Relaxed structures: SnGe3Si2N8

Shear strain was applied to SnGe3Si2N8 between [010] and [001]. The strain is the decrease of the right angle between them, in hundredths of a radian. Indices refer to the conventional cell of the ordered crystal (Pm). Only the atoms relaxed in the strained cells.

SnGe3Si2N8 (Pm), relaxed in PBE (GPAW):
{"group": "Pm", "cell": {"a": 8.073, "b": 3.105, "c": 8.156, "beta": 119.41}, "sites": [["Ge", "1a", 0.1867, 0, 0.4154], ["Ge", "1a", 0.2377, 0, 0.8348], ["Ge", "1b", 0.8211, 0.5, 0.5971], ["N", "1a", 0.3318, 0, 0.2914], ["N", "1a", 0.3434, 0, 0.6754], ["N", "1a", 0.7024, 0, 0.9949], ["N", "1a", 0.9706, 0, 0.6776], ["N", "1b", 0.0447, 0.5, 0.3513], ["N", "1b", 0.3118, 0.5, 0.9859], ["N", "1b", 0.6464, 0.5, 0.6861], ["N", "1b", 0.6515, 0.5, 0.3379], ["Si", "1a", 0.5863, 0, 0.7542], ["Si", "1b", 0.4035, 0.5, 0.2346], ["Sn", "1b", 0.7622, 0.5, 0.1635]]}

SnGe3Si2N8 (Pm), +1.5% shear strain between [010] and [001], relaxed in PBE (GPAW):
14
Lattice="-0.0298 -3.9635 7.0331 3.1058 0.0233 0 0.0612 8.156 0.0001" pbc="T T T"
N 1.554 2.698 0.315
Ge 3.107 2.671 1.313
Ge 0.058 5.867 1.671
N 1.607 6.817 2.193
N 3.103 1.085 2.335
N 3.129 4.171 2.415
Si 1.554 0.325 2.838
Si 0.032 3.828 4.123
N 1.59 3.046 4.546
N 1.575 0.185 4.582
N 3.135 5.354 4.94
Sn 1.512 -1.676 5.36
Ge 1.586 1.628 5.775
N 0.032 1.68 6.826

SnGe3Si2N8 (Pm), +3% shear strain between [010] and [001], relaxed in PBE (GPAW):
14
Lattice="-0.0595 -3.9635 7.0331 3.1058 0.0466 0 0.1224 8.156 0.0001" pbc="T T T"
N 1.555 2.705 0.314
Ge 3.109 2.693 1.313
Ge 0.116 5.866 1.672
N 1.661 6.829 2.193
N 3.1 1.108 2.336
N 3.152 4.193 2.414
Si 1.555 0.336 2.839
Si 0.065 3.829 4.123
N 1.628 3.059 4.547
N 1.599 0.197 4.583
N 3.164 5.379 4.938
Sn 1.47 -1.663 5.359
Ge 1.618 1.641 5.775
N 0.064 1.682 6.826

SnGe3Si2N8 (Pm), +4.5% shear strain between [010] and [001], relaxed in PBE (GPAW):
14
Lattice="-0.0893 -3.9635 7.0331 3.1058 0.0698 0 0.1837 8.156 0.0001" pbc="T T T"
N 1.556 2.71 0.314
Ge 3.11 2.713 1.313
Ge 0.175 5.865 1.673
N 1.715 6.84 2.194
N 3.098 1.13 2.339
N 3.175 4.215 2.413
Si 1.557 0.347 2.84
Si 0.097 3.83 4.123
N 1.665 3.073 4.547
N 1.622 0.208 4.585
N 3.193 5.405 4.935
Sn 1.429 -1.648 5.357
Ge 1.651 1.655 5.775
N 0.096 1.685 6.826
